Relaxed structures: Pu2O2S

One point defect at a time was put into Pu2O2S: O vacancy; S vacancy; H interstitial. The perfect cell has 30 atoms. In each cell the atoms and the lattice relaxed.

A neutral O vacancy in Pu2O2S (P-3m1), 30-atom cell, spin-polarized, relaxed in PBEsol:
{"group": "P31m", "cell": {"a": 6.613, "c": 13.043}, "sites": [["O", "1a", 0, 0, 0.8137], ["O", "2b", "1/3", "2/3", 0.3153], ["O", "2b", "1/3", "2/3", 0.8139], ["O", "3c", 0, 0.3189, 0.1909], ["O", "3c", 0, 0.3341, 0.684], ["Pu", "1a", 0, 0, 0.1285], ["Pu", "1a", 0, 0, 0.6358], ["Pu", "2b", "1/3", "2/3", 0.1389], ["Pu", "2b", "1/3", "2/3", 0.6368], ["Pu", "3c", 0, 0.3332, 0.8618], ["Pu", "3c", 0, 0.3471, 0.3652], ["S", "3c", 0, 0.6639, 0.0003], ["S", "3c", 0, 0.6719, 0.497]]}

A neutral S vacancy in Pu2O2S (P-3m1), 30-atom cell, spin-polarized, relaxed in PBEsol:
{"group": "P-31m", "cell": {"a": 6.617, "c": 13.081}, "sites": [["O", "6k", 0, 0.3252, 0.8169], ["O", "6k", 0, 0.3372, 0.3144], ["Pu", "6k", 0, 0.3318, 0.6368], ["Pu", "6k", 0, 0.3438, 0.1409], ["S", "1b", 0, 0, 0.5], ["S", "2c", "1/3", "2/3", 0], ["S", "2d", "1/3", "2/3", 0.5]]}

A neutral H interstitial in Pu2O2S (P-3m1), 30-atom cell, spin-polarized, relaxed in PBEsol:
{"group": "P-31m", "cell": {"a": 6.618, "c": 13.012}, "sites": [["H", "1a", 0, 0, 0], ["O", "6k", 0, 0.3333, 0.5646], ["O", "6k", 0, 0.3477, 0.0669], ["Pu", "6k", 0, 0.3212, 0.8904], ["Pu", "6k", 0, 0.334, 0.3867], ["S", "2e", 0, 0, 0.2519], ["S", "4h", "1/3", "2/3", 0.2494]]}
